Monoclinic Zn2InGa3O8 from first principles

This crystal was modelled from Zn2InAl3O8 (Cm; itself made from InGaZnO4 by substitution) by replacing Al by Ga.

How was it computed?
Structure relaxed by PBE in the program VASP. Also run on that structure: the hybrid HSE06@PBE (GPAW). Relaxed separately: the machine-learned potential MACE-MPA-0+D3(BJ).

Computing times, on virtual CPUs of a shared server
Method | k-points | One run
PBE (VASP) | 8×5×8 | not given
HSE06@PBE (GPAW) | 5×3×5 | 28 min on 8 CPUs
MACE-MPA-0+D3(BJ) | n/a | 1.1 s on 1 CPU
One run is the wall time to compute the 14-atom cell from scratch, at fixed geometry with those k-points, plus any analysis of its bands, orbitals and charges, which differs between methods.

Where are the atoms?
data_Zn2InGa3O8
_symmetry_space_group_name_H-M 'Cm'
_symmetry_Int_Tables_number 8
_cell_length_a 17.517
_cell_length_b 3.288
_cell_length_c 5.692
_cell_angle_alpha 90
_cell_angle_beta 96.49
_cell_angle_gamma 90
loop_
_atom_site_label
_atom_site_fract_x
_atom_site_fract_y
_atom_site_fract_z
O1 0.447 0 0.1694
O2 0.0637 0 0.373
O3 0.1749 0 0.058
O4 0.294 0 0.4303
O5 0.946 0 0.6318
O6 0.5634 0 0.8311
O7 0.6827 0 0.5601
O8 0.7956 0 0.9344
Ga1 0.1783 0 0.3951
Ga2 0.6798 0 0.8902
Ga3 0.5044 0 0.5017
Zn1 0.3324 0 0.1158
Zn2 0.8317 0 0.6077
In1 0.0063 0 0.0016

What does the calculation predict?
Property | Method and value
Band gap (eV) | PBE gives 1.10, HSE06@PBE gives 2.87
Formation energy (eV/atom) | PBE gives −1.656, MACE-MPA-0+D3(BJ) gives −1.871
Volume per atom (Å³) | PBE gives 11.64, MACE-MPA-0+D3(BJ) gives 11.42
Bulk modulus (GPa) | MACE-MPA-0+D3(BJ) gives 163

In PBE the gap is direct; the valence edge is mainly O p and Zn d; the conduction edge is mainly Ga s and O s.

What is known of its stability?
At 0 K, MACE-MPA-0+D3(BJ) finds no imaginary vibration in a supercell of 28 atoms.